Tetragonal MnCoO2 from first principles

This crystal was built from MnFeO2 (I41/amd; itself made from FeO by substitution) by replacing Fe by Co.

The geometry is from PBE (GPAW, 800 eV cutoff) under symmetry constraints. Values from the machine-learned potential MACE-MPA-0 follow a separate relaxation.

Computing times, on virtual CPUs of a shared server
Method | k-points | One run
PBE (GPAW) | 11×11×11 | 5.7 min on 8 CPUs
MACE-MPA-0 | n/a | under 1 s on 1 CPU
One run is the wall time to compute the 8-atom cell from scratch, at fixed geometry with those k-points, plus any analysis of its bands, orbitals and charges, which differs between methods.

The density of states is a broadened average over interpolated bands, and can be 20% or more from the value at the Fermi level itself. PBE often misses the gap of magnetic compounds like this one. The formation energy's elemental references include antiferromagnetic fcc Mn. The spins were started parallel, and another order may lie lower.

{"space_group": "I41/amd (No. 141, origin choice 1)", "abc_angstrom": [4.352, 4.352, 8.448], "angles": [90, 90, 90], "sites": [["O", "8e", 0, 0, 0.2461], ["Mn", "4a", 0, 0, 0], ["Co", "4b", 0, 0, 0.5]]}

Property | PBE | MACE-MPA-0
Formation energy (eV/atom) | −0.864 | n/a
Spin moment per atom (μB) | 1.70 | n/a
Volume per atom (Å³) | 10.00 | 10.97
Bulk modulus (GPa) | n/a | 154
Density of states at E_F (states/eV per atom) | 1.06 | n/a

It has no band gap in PBE, and the states at the Fermi level are mainly Co d and Mn d. Local-orbital PBEsol in the program SIESTA disagrees on the formation energy, giving −1.106 eV/atom.

At 0 K, MACE-MPA-0 finds no imaginary vibration in a supercell of 64 atoms.